Relaxed structures: NbMoSe2Te2

In NbMoSe2Te2, one Mo atom in 4 was replaced by In or Ta. All runs used one cell of 24 atoms, in which the atoms and the lattice relaxed.

In substituting for Mo in NbMoSe2Te2 (P-6m2), 1 in 4, relaxed in rev-vdW-DF2 (VASP):
24
Lattice="-3.5081 6.0509 0 -3.4868 -6.0387 0 0 0 13.6678" pbc="T T T"
Te -5.246 1.014 1.692
Te -3.615 -1.952 1.869
Te -1.857 1.073 1.858
Te -3.183 3.847 2.386
Se -3.516 -4.01 5.092
Se -5.247 -0.971 5.201
Se -1.772 -0.991 5.174
Se -3.527 2.007 5.201
Nb -3.499 -2.069 6.831
Nb -1.701 1.043 6.831
Nb -5.351 1.075 6.831
Nb -3.533 4.051 6.831
Se -5.247 -0.971 8.461
Se -1.772 -0.991 8.487
Se -3.527 2.007 8.461
Se -3.516 -4.01 8.57
Te -3.183 3.847 11.275
Te -3.615 -1.952 11.792
Te -1.857 1.073 11.803
Te -5.246 1.014 11.969
Mo -3.567 -3.975 13.665
Mo -5.545 -1.248 13.665
In -1.449 -1.196 13.665
Mo -3.435 2.399 13.665

Ta substituting for Mo in NbMoSe2Te2 (P-6m2), 1 in 4, relaxed in rev-vdW-DF2 (VASP):
{"group": "P-6m2", "cell": {"a": 7.011, "c": 13.303}, "sites": [["Mo", "3j", 0.0111, 0.5055, 0], ["Nb", "1f", "2/3", "1/3", 0.5], ["Nb", "3k", 0.1617, 0.3233, 0.5], ["Se", "2g", 0, 0, 0.3717], ["Se", "6n", 0.0013, 0.5007, 0.3765], ["Ta", "1a", 0, 0, 0], ["Te", "2i", "2/3", "1/3", 0.133], ["Te", "6n", 0.1683, 0.3367, 0.1411]]}
